Relaxed structures: Mo4Ir3Pt

In Mo4Ir3Pt, every Ir atom was replaced by Al, Cu or Rh. Each began in the structure of Mo4Ir3Pt, and the atoms and the lattice relaxed within its symmetry.

Mo4Ir3Pt (Fmm2), relaxed in PBEsol:
{"group": "Fmm2", "cell": {"a": 5.474, "b": 8.839, "c": 9.649}, "sites": [["Ir", "4a", 0, 0, 0.4626], ["Ir", "8c", 0, 0.2491, 0.2885], ["Mo", "8b", 0.25, 0.25, 0.0406], ["Mo", "8d", 0.2493, 0, 0.7096], ["Pt", "4a", 0, 0, 0.9599]]}

Mo4Al3Pt (Fmm2), unstable to distortion according to a learned potential, relaxed in PBEsol:
{"group": "Fmm2", "cell": {"a": 5.376, "b": 9.009, "c": 9.914}, "sites": [["Al", "4a", 0, 0, 0.4518], ["Al", "8c", 0, 0.2435, 0.8018], ["Mo", "8b", 0.25, 0.25, 0.0544], ["Mo", "8d", 0.2328, 0, 0.1975], ["Pt", "4a", 0, 0, 0.9407]]}

Mo4Cu3Pt (Fmm2), unstable to distortion according to a learned potential, relaxed in PBEsol:
{"group": "Fmm2", "cell": {"a": 5.245, "b": 8.763, "c": 9.607}, "sites": [["Cu", "4a", 0, 0, 0.45], ["Cu", "8c", 0, 0.2476, 0.2994], ["Mo", "8b", 0.25, 0.25, 0.0483], ["Mo", "8d", 0.2491, 0, 0.2043], ["Pt", "4a", 0, 0, 0.9459]]}

Mo4Rh3Pt (Fmm2), relaxed in PBEsol:
{"group": "Fmm2", "cell": {"a": 5.438, "b": 8.8, "c": 9.625}, "sites": [["Mo", "8b", 0.25, 0.25, 0.0408], ["Mo", "8d", 0.2491, 0, 0.21], ["Pt", "4a", 0, 0, 0.9593], ["Rh", "4a", 0, 0, 0.461], ["Rh", "8c", 0, 0.2499, 0.289]]}

Mo4Cu3Pt (Fmm2), held on the lattice of Mo4Ir3Pt, relaxed in r2SCAN:
{"group": "Fmm2", "cell": {"a": 5.499, "b": 8.879, "c": 9.705}, "sites": [["Cu", "4a", 0, 0, 0.4503], ["Cu", "8c", 0, 0.2471, 0.2994], ["Mo", "8b", 0.25, 0.25, 0.0491], ["Mo", "8d", 0.2494, 0, 0.204], ["Pt", "4a", 0, 0, 0.9447]]}

Mo4Cu3Pt (Fmm2), held on the lattice of Mo4Ir3Pt, relaxed in PBEsol:
{"group": "Fmm2", "cell": {"a": 5.474, "b": 8.839, "c": 9.649}, "sites": [["Cu", "4a", 0, 0, 0.4511], ["Cu", "8c", 0, 0.2479, 0.2982], ["Mo", "8b", 0.25, 0.25, 0.0481], ["Mo", "8d", 0.2492, 0, 0.2049], ["Pt", "4a", 0, 0, 0.9465]]}
